Relaxed structures: BaI4

Films of BaI4 with (100) faces were cut to different thicknesses. Each has the bulk's composition, and bare surfaces. The in-plane lattice was held at the bulk's, and all atoms relaxed.

BaI4 (P-1), relaxed in PBEsol:
{"group": "P-1", "cell": {"a": 6.297, "b": 8.643, "c": 9.236, "alpha": 101.24, "beta": 99.73, "gamma": 109.57}, "sites": [["Ba", "2i", 0.2249, 0.3446, 0.1695], ["I", "2i", 0.0833, 0.9158, 0.2024], ["I", "2i", 0.1535, 0.8906, 0.6498], ["I", "2i", 0.3234, 0.6642, 0.988], ["I", "2i", 0.377, 0.6607, 0.5154]]}

BaI4 (P-1), relaxed in HSE06:
{"group": "P-1", "cell": {"a": 6.445, "b": 9.201, "c": 9.351, "alpha": 103.39, "beta": 100.34, "gamma": 107.43}, "sites": [["Ba", "2i", 0.231, 0.3483, 0.1633], ["I", "2i", 0.0905, 0.9368, 0.2051], ["I", "2i", 0.1373, 0.8715, 0.6535], ["I", "2i", 0.3119, 0.6487, 0.9867], ["I", "2i", 0.3642, 0.6548, 0.5182]]}

The (100) surface of BaI4 (P-1), 5.7 Å film, relaxed in r2SCAN:
10
Lattice="8.9173 -0.0079 0 -1.8645 9.2001 0 0 0 17.327" pbc="T T F"
I 6.535 5.307 6.339
I 6.894 0.564 6.513
I -0.552 6.993 7.776
I 1.286 3.354 7.925
Ba 4.706 2.624 7.957
Ba 8.566 0.412 9.37
I 1.204 8.89 9.402
I 3.042 5.251 9.551
I 6.379 2.472 10.814
I 4.873 6.929 10.988

The (100) surface of BaI4 (P-1), 5.7 Å film, relaxed in PBEsol:
10
Lattice="8.6425 0.0006 0 -1.7985 9.0589 0 0 0 17.327" pbc="T T F"
I 6.139 5.393 6.313
I 7.036 0.932 6.539
I -0.497 6.974 7.685
Ba 4.553 2.688 7.846
I 1.1 3.306 8.111
I 1.325 8.755 9.216
Ba 8.313 0.314 9.481
I 2.922 5.087 9.642
I 5.83 2.071 10.788
I 4.928 6.668 11.014

The (100) surface of BaI4 (P-1), 11.5 Å film, relaxed in r2SCAN:
20
Lattice="8.9173 -0.0079 0 -1.8645 9.2001 0 0 0 23.0666" pbc="T T F"
I 6.099 5.615 6.217
I 7.293 0.981 6.709
I -0.664 7.155 7.461
Ba 4.636 2.757 7.671
I 1.036 3.366 8.013
I 1.372 8.871 8.788
I 2.881 5.075 9.531
Ba 8.733 0.325 9.761
I 5.81 2.037 10.745
I 5.094 6.583 10.899
I -0.426 7.183 12.168
I 0.722 2.529 12.321
Ba 6.716 4.233 13.305
I 1.787 8.69 13.536
I 3.296 4.895 14.279
I 5.496 1.2 15.053
Ba 1.897 1.808 15.395
I 5.332 6.611 15.606
I 8.157 3.577 16.357
I -1.432 8.151 16.85

The (100) surface of BaI4 (P-1), 11.5 Å film, relaxed in PBEsol:
20
Lattice="8.6425 0.0006 0 -1.7985 9.0589 0 0 0 23.0666" pbc="T T F"
I 5.902 5.584 6.343
I 7.131 1.043 6.793
I -0.571 7.089 7.594
Ba 4.457 2.776 7.727
I 0.871 3.267 8.088
I 1.416 8.78 8.935
I 2.708 4.991 9.562
Ba 8.466 0.305 9.843
I 5.587 1.991 10.755
I 4.972 6.463 10.905
I -0.436 7.098 12.162
I 0.749 2.512 12.312
Ba 6.512 4.198 13.224
I 1.829 8.571 13.505
I 3.12 4.782 14.131
I 5.464 1.236 14.979
Ba 1.878 1.726 15.34
I 5.108 6.473 15.473
I 7.847 3.46 16.274
I -1.366 7.978 16.724

The (100) surface of BaI4 (P-1), 17.2 Å film, relaxed in r2SCAN:
30
Lattice="8.9173 -0.0079 0 -1.8645 9.2001 0 0 0 28.8063" pbc="T T F"
I 6.148 5.624 6.16
I 7.342 0.981 6.665
I -0.62 7.172 7.419
Ba 4.66 2.763 7.558
I 1.022 3.341 7.961
I 1.414 8.884 8.738
I 2.877 5.058 9.434
Ba 8.785 0.343 9.753
I 5.843 2.068 10.621
I 5.104 6.604 10.77
I -0.406 7.227 12.141
I 0.66 2.433 12.471
Ba 6.685 4.289 13.138
I 1.813 8.792 13.465
I 3.126 4.804 13.944
I 5.584 1.284 14.862
I 5.033 6.496 15.342
Ba 2.025 1.799 15.668
I 8.05 3.655 16.335
I 7.251 8.061 16.665
I 1.741 8.684 18.037
I 2.867 4.02 18.185
Ba -0.075 5.745 19.054
I 5.832 1.03 19.372
I 5.431 6.404 20.068
I 7.688 2.746 20.845
Ba 4.05 3.324 21.248
I -1.452 8.124 21.387
I 1.368 5.107 22.141
I 2.562 0.463 22.647

The (100) surface of BaI4 (P-1), 17.2 Å film, relaxed in PBEsol:
30
Lattice="8.6425 0.0006 0 -1.7985 9.0589 0 0 0 28.8063" pbc="T T F"
I 5.968 5.582 6.339
I 7.181 1.043 6.8
I -0.518 7.104 7.612
Ba 4.493 2.787 7.688
I 0.885 3.256 8.088
I 1.464 8.795 8.95
I 2.723 4.981 9.54
Ba 8.516 0.328 9.873
I 5.613 2.002 10.709
I 4.984 6.498 10.864
I -0.419 7.127 12.186
I 0.658 2.418 12.498
Ba 6.449 4.234 13.167
I 1.795 8.65 13.495
I 2.967 4.709 13.913
I 5.48 1.295 14.894
I 4.853 6.413 15.311
Ba 1.998 1.77 15.64
I 7.789 3.586 16.308
I -1.575 7.935 16.62
I 1.665 8.565 17.942
I 2.834 4.001 18.097
Ba -0.069 5.675 18.933
I 5.724 1.022 19.267
I 5.185 6.268 19.856
I 7.562 2.747 20.718
Ba 3.954 3.217 21.118
I -1.476 7.958 21.194
I 1.266 4.961 22.007
I 2.479 0.421 22.467

The (100) surface of BaI4 (P-1), 17.2 Å film, relaxed in HSE06:
30
Lattice="9.2037 -0.1228 0 -2.0431 9.1214 0 0 0 28.8063" pbc="T T F"
I 6.185 5.472 5.956
I 7.62 0.926 6.643
I -0.9 7.04 7.204
Ba 4.895 2.562 7.571
I 1.365 3.384 7.856
I 1.219 8.677 8.528
I 3.234 5.008 9.393
Ba -0.03 0.449 9.633
I 6.161 1.891 10.599
I 5.385 6.444 10.772
I -0.541 7.222 12.113
I 0.637 2.452 12.467
Ba 6.915 4.092 13.153
I 1.642 8.718 13.475
I 3.307 4.714 13.905
I 5.604 1.193 14.902
I 5.226 6.311 15.332
Ba 1.996 1.815 15.653
I 8.274 3.456 16.339
I 7.409 7.807 16.693
I 1.482 8.585 18.035
I 2.75 4.016 18.207
Ba -0.263 5.581 19.173
I 5.677 0.899 19.413
I 5.649 6.352 20.278
I 7.546 2.524 20.95
Ba 4.016 3.345 21.235
I -1.436 8.111 21.602
I 1.29 4.981 22.164
I 2.726 0.436 22.85

The (100) surface of BaI4 (P-1), 23.0 Å film, relaxed in r2SCAN:
40
Lattice="8.9173 -0.0079 0 -1.8645 9.2001 0 0 0 34.5459" pbc="T T F"
I 6.17 5.634 6.102
I 7.364 0.988 6.605
I -0.597 7.183 7.365
Ba 4.679 2.772 7.488
I 1.04 3.347 7.891
I 1.436 8.894 8.681
I 2.891 5.066 9.365
Ba 8.807 0.358 9.697
I 5.858 2.077 10.552
I 5.106 6.625 10.71
I -0.392 7.246 12.082
I 0.674 2.445 12.419
Ba 6.693 4.309 13.054
I 1.821 8.816 13.408
I 3.121 4.818 13.899
I 5.601 1.306 14.794
I 5.036 6.512 15.271
Ba 2.065 1.835 15.642
I 8.078 3.691 16.225
I 7.262 8.098 16.558
I 1.76 8.711 17.988
I 2.809 3.919 18.321
Ba -0.095 5.783 18.904
I 5.851 1.097 19.275
I 5.287 6.304 19.752
I 7.767 2.792 20.647
I 7.202 7.994 21.138
Ba 4.194 3.301 21.492
I 1.296 5.172 22.127
I 2.362 0.371 22.464
I 5.781 0.985 23.836
I 5.029 5.533 23.994
Ba 2.08 7.251 24.849
I 7.996 2.544 25.181
I -1.331 7.923 25.865
I 0.93 4.271 26.655
Ba 6.208 4.837 27.058
I 2.567 0.435 27.181
I 3.524 6.622 27.941
I 4.717 1.976 28.444

The (100) surface of BaI4 (P-1), 23.0 Å film, relaxed in PBEsol:
40
Lattice="8.6425 0.0006 0 -1.7985 9.0589 0 0 0 34.5459" pbc="T T F"
I 6.022 5.616 6.333
I 7.231 1.071 6.792
I -0.462 7.138 7.607
Ba 4.546 2.822 7.677
I 0.942 3.286 8.076
I 1.519 8.828 8.944
I 2.772 5.015 9.533
Ba -0.072 0.361 9.866
I 5.661 2.03 10.698
I 5.008 6.548 10.873
I -0.377 7.152 12.175
I 0.695 2.446 12.501
Ba 6.479 4.269 13.146
I 1.83 8.682 13.495
I 2.986 4.727 13.919
I 5.514 1.325 14.887
I 4.867 6.43 15.308
Ba 2.039 1.802 15.659
I 7.816 3.614 16.268
I -1.568 7.983 16.602
I 1.686 8.58 17.944
I 2.743 3.891 18.278
Ba -0.123 5.702 18.887
I 5.692 1.075 19.238
I 5.045 6.179 19.659
I 7.573 2.777 20.627
I 6.93 7.881 21.051
Ba 4.08 3.236 21.399
I 1.221 5.058 22.045
I 2.293 0.352 22.371
I 5.551 0.957 23.673
I 4.898 5.475 23.848
Ba 1.988 7.143 24.68
I 7.787 2.489 25.013
I -1.401 7.735 25.602
I 0.975 4.218 26.469
I 2.378 0.366 26.939
Ba 6.012 4.683 26.869
I 3.328 6.434 27.754
I 4.537 1.888 28.213

The (100) surface of BaI4 (P-1), 23.0 Å film, relaxed in HSE06:
40
Lattice="9.2037 -0.1228 0 -2.0431 9.1214 0 0 0 34.5459" pbc="T T F"
I 6.142 5.47 5.824
I 7.693 0.972 6.545
I -0.918 7.011 7.045
Ba 4.932 2.545 7.482
I 1.413 3.4 7.786
I 1.242 8.641 8.344
I 3.3 5.014 9.313
Ba 0.042 0.459 9.535
I 6.215 1.873 10.504
I 5.461 6.448 10.68
I -0.453 7.235 12.011
I 0.72 2.444 12.38
Ba 6.99 4.088 13.034
I 1.71 8.73 13.385
I 3.372 4.731 13.826
I 5.681 1.211 14.81
I 5.316 6.336 15.214
Ba 2.13 1.856 15.604
I 8.384 3.494 16.189
I -1.689 7.965 16.528
I 1.581 8.663 18.018
I 2.754 3.89 18.357
Ba -0.195 5.651 18.942
I 5.823 1.048 19.332
I 5.457 6.173 19.736
I 7.766 2.653 20.72
I 7.385 7.776 21.161
Ba 4.149 3.296 21.512
I 1.215 5.063 22.166
I 2.388 0.272 22.535
I 5.677 0.936 23.866
I 4.924 5.511 24.042
Ba 1.893 7.048 25.011
I 7.839 2.37 25.233
I -1.35 7.988 26.202
I 0.522 4.107 26.76
Ba 6.207 4.839 27.064
I 2.853 0.496 27.501
I 3.446 6.413 28.001
I 4.996 1.914 28.722
